Computed properties of SrMnGa3 (Pm-3m)

The starting structure is a calculated one from the Alexandria database (agm002528106).

Method
The geometry is from r2SCAN (500 eV cutoff) under symmetry constraints. Values from the hybrid HSE06 and PBEsol follow a separate relaxation.

Computing times, on virtual CPUs of a shared AMD EPYC server
Method | k-points | One run
r2SCAN | 7×7×7 | 94 s on 1 CPU
PBEsol | 7×7×7 | 52 s on 1 CPU
r2SCAN (second run) | 7×7×7 | 44 s on 1 CPU
PBE0-1/3 | 3×3×3 | 51 s on 2 CPUs
HSE06 | 7×7×7 | 94 s on 16 CPUs
PBEsol+DMFT (w2dynamics) | 12×12×12 | not given
One run is the wall time to compute the 10-atom cell from scratch, at fixed geometry with those k-points, plus any analysis of its bands, orbitals and charges, which differs between methods. Semilocal runs correct the energies, forces and stresses of PBE0-1/3 for a coarse k-mesh, and a single run's time leaves them out. DMFT's k-points and times are for primitive cells, which can have fewer atoms, and one run covers its bands and all the iterations of its loop.

The formation energy's elemental references include antiferromagnetic fcc Mn. Bulk SrMnGa3 was computed with one antiparallel order, which can lower its symmetry. At its relaxed geometry under PBEsol, the parallel order ends about 20 meV per magnetic atom higher, and no other order was tried. That test may not hold for r2SCAN, which finds much larger moments.

Structure
data_SrMnGa3
_symmetry_space_group_name_H-M 'Pm-3m'
_symmetry_Int_Tables_number 221
_cell_length_a 4.729
_cell_length_b 4.729
_cell_length_c 4.729
_cell_angle_alpha 90
_cell_angle_beta 90
_cell_angle_gamma 90
loop_
_atom_site_label
_atom_site_fract_x
_atom_site_fract_y
_atom_site_fract_z
Mn1 0.5 0.5 0.5
Ga1 0 0.5 0.5
Sr1 0 0 0

Properties
Formation energy (eV/atom): r2SCAN gives −0.362, HSE06 gives −0.202, PBEsol gives −0.351
Volume per atom (Å³): r2SCAN gives 21.16, HSE06 gives 22.25, PBEsol gives 19.99
Bulk modulus (GPa): r2SCAN gives 58, PBEsol gives 69
Shear modulus (GPa): r2SCAN gives 38, PBEsol gives 39
Debye temperature from elasticity (K): r2SCAN gives 311, PBEsol gives 314

It has no band gap in r2SCAN. It has none in HSE06 either. Dynamical mean-field theory (PBEsol+DMFT in w2dynamics; U = 6 eV and J = 0.76 eV on Mn d) describes the paramagnet at 600 K. Such results depend on U and J. The paramagnet is a Fermi liquid. It has a mass enhancement of 1.2 and no large unscreened d moment.

Stability
At 0 K, PBEsol finds no imaginary vibration at the zone centre, though the machine-learned potential SevenNet-l3i5 finds it unstable, with imaginary vibration at the zone centre (down to 35i cm⁻¹).